Crystal record: Al2ScPd3 (P4/mmm)

Al2ScPd3 was derived from Mg2ScPd3 (P4/mmm) by replacing Mg by Al.

r2SCAN: meta-GGA DFT, gave the structure
PBEsol: plane-wave DFT, relaxed for itself

Computing times, on virtual CPUs of a shared AMD EPYC server
Method | k-points | One run
r2SCAN | 13×13×4 | 32 s on 1 CPU
PBEsol | 13×13×4 | 29 s on 1 CPU
r2SCAN+SOC | 13×13×4 | 81 s on 1 CPU
HSE06 | 11×11×3 | 39 s on 4 CPUs
One run is the wall time to compute the 6-atom cell from scratch, at fixed geometry with those k-points, plus any analysis of its bands, orbitals and charges, which differs between methods.

The plasma energy is the unscreened one, from the bands' slopes on the Fermi surface, which was sampled on a fine grid of its own, and not on the k-mesh. It is not the plasmon's energy, which is shifted by transitions between bands. Among metals that have been measured, Drude fits to optical data mostly come within 10% of such values for simple and noble metals. They are up to about 40% lower for transition metals and their compounds, and lower still for strongly correlated ones. The mean over directions is a root mean square. The resistivity is only the part that phonons cause in a perfect, ordered crystal, by the Boltzmann equation with harmonic phonons and no thermal expansion. In tests, half of 74 compounds measured 1.1 to 2 times r2SCAN's value, or 1.2 to 2.1 times PBEsol's, in part from their defects. A quarter measured more, carbides often several times as much, and a few about a third less than was computed. The mean over directions is the inverse of the mean conductivity, and is near a polycrystal's value.

The crystal is tetragonal, P4/mmm (No. 123), with a = 3.064 Å, c = 9.817 Å. Its sites are Al 2g (0, 0, 0.343); Sc 1a (0, 0, 0); Pd 1d (1/2, 1/2, 1/2), 2h (1/2, 1/2, 0.197).

Formation energy (eV/atom): r2SCAN gives −0.914, PBEsol gives −0.903
Volume per atom (Å³): r2SCAN gives 15.36, PBEsol gives 15.13
Resistivity from phonons at 300 K (mean over directions), in μΩ cm: r2SCAN gives 13.2, PBEsol gives 13.5
Drude plasma energy (mean over directions), in eV: r2SCAN gives 5.87, PBEsol gives 5.75

It has no band gap in r2SCAN. It has none in HSE06 either.

At 0 K, r2SCAN finds no imaginary vibration in a supercell of 192 atoms.